Hexagonal Ta3RuN4 from first principles

Ta3RuN4 was built from Ta3NbN4 (P-6m2; itself made from TaN by substitution) by replacing Nb by Ru.

r2SCAN: meta-GGA DFT (our DFT code), gave the structure
HSE06: hybrid DFT (our DFT code), at the r2SCAN geometry
PBEsol: plane-wave DFT (our DFT code), relaxed for itself
PET-MAD-S 1.6: machine-learned potential, relaxed for itself

Computing times, on virtual CPUs of a shared AMD EPYC server
Method | k-points | One run
r2SCAN (our DFT code) | 14×14×3 | 53 s on 1 CPU
PBEsol (our DFT code) | 14×14×3 | 36 s on 1 CPU
SCAN (VASP) | 14×14×3 | not given
r2SCAN-L (VASP) | 14×14×3 | not given
HSE06 (our DFT code) | 11×11×3 | 56 s on 4 CPUs
PET-MAD-S 1.6 | n/a | under 1 s on 1 CPU
PBEsol+DMFT (w2dynamics) | 20×20×4 | not given
One run is the wall time to compute the 8-atom cell from scratch, at fixed geometry with those k-points, plus any analysis of its bands, orbitals and charges, which differs between methods. DMFT's k-points and times are for primitive cells, which can have fewer atoms, and one run covers its bands and all the iterations of its loop.

A machine-learned potential finds that this structure, once disturbed, distorts and gains at least 87 meV per atom. HSE06 tends to make a metal's bands too wide and its moments too large, so a GGA is often nearer to measurement. The density of states is a broadened average over interpolated bands, and can be 20% or more from the value at the Fermi level itself.

The crystal is hexagonal (P-6m2). Its primitive cell in JSON:
{"lattice_angstrom": [[2.9433, 0.0, 0.0], [-1.4717, 2.549, 0.0], [0.0, 0.0, 11.4637]], "species": ["N", "N", "N", "N", "Ru", "Ta", "Ta", "Ta"], "fractional": [[0.6667, 0.3333, 0.6396], [0.6667, 0.3333, 0.8759], [0.6667, 0.3333, 0.1241], [0.6667, 0.3333, 0.3604], [0.0, 0.0, 0.5], [0.0, 0.0, 0.7463], [0.0, 0.0, 0.0], [0.0, 0.0, 0.2537]]}

Method | Formation energy (eV/atom) | Volume per atom (Å³) | Density of states at E_F (states/eV per atom) | Highest phonon at Γ (cm⁻¹)
r2SCAN | −0.739 | 10.75 | 0.46 | n/a
HSE06 | n/a | n/a | 0.31 | n/a
PBEsol | −0.765 | 10.57 | 0.47 | 640
PET-MAD-S 1.6 | −0.786 | 10.59 | n/a | 796

It has no band gap in r2SCAN, and the states at the Fermi level are mainly Ru d and Ta d. It has none in HSE06 either. Dynamical mean-field theory (PBEsol+DMFT in w2dynamics; U = 4.8 eV and J = 0.62 eV on Ru d; a static U of 6 eV on N p) describes the paramagnet at 600 K. Such results depend on U and J, and some true Mott insulators stay metals. The paramagnet is a Fermi liquid. It has a mass enhancement of 1.4 and no large unscreened d moment.

At 0 K, PBEsol finds it unstable, with imaginary vibration at the zone centre (down to 184i cm⁻¹).